Crystal record: Y5ScIn2N2 (I4/mmm)

This crystal was built from Sc3InN (Pm-3m) by replacing 83.3% of the Sc by Y in an ordered pattern.

We optimised the atoms and lattice with plane-wave r2SCAN in VASP, keeping the symmetry. For comparison we relaxed it with PBEsol (VASP) and the machine-learned potential PET-MAD-S 1.6.

Computing times, on virtual CPUs of a shared Intel Xeon server
Method | k-points | One run
r2SCAN (VASP) | 6×6×6 | not given
r2SCAN (GPAW) | 6×6×6 | 11 min on 8 CPUs
PBEsol (VASP) | 6×6×6 | not given
r2SCAN+rVV10 (VASP) | 6×6×6 | not given
PET-MAD-S 1.6 | n/a | under 1 s on 1 CPU
One run is the wall time to compute the 10-atom cell from scratch, at fixed geometry with those k-points, plus any analysis of its bands, orbitals and charges, which differs between methods.

The density of states is a broadened average over interpolated bands, and can be 20% or more from the value at the Fermi level itself.

Property | r2SCAN | PBEsol | PET-MAD-S 1.6
Formation energy (eV/atom) | −1.219 | −1.143 | −1.215
Volume per atom (Å³) | 21.51 | 20.85 | 21.75
Bulk modulus (GPa) | n/a | n/a | 84
Density of states within 0.4 eV of E_F (states/eV per atom) | 0.41 | 0.41 | n/a

It has no band gap in r2SCAN, and the states at the Fermi level are mainly Y d.

At 0 K, PET-MAD-S 1.6 finds no imaginary vibration in a supercell of 80 atoms. Its r2SCAN energy of mixing from Sc3InN and Y3InN in the Pm-3m structure is +14 meV/atom.

{"space_group": "I4/mmm (No. 139)", "abc_angstrom": [6.794, 6.794, 9.323], "angles": [90, 90, 90], "sites": [["N", "4e", 0, 0, 0.2396], ["Y", "8f", 0.25, 0.25, 0.25], ["Y", "2b", 0, 0, 0.5], ["Sc", "2a", 0, 0, 0], ["In", "4c", 0, 0.5, 0]]}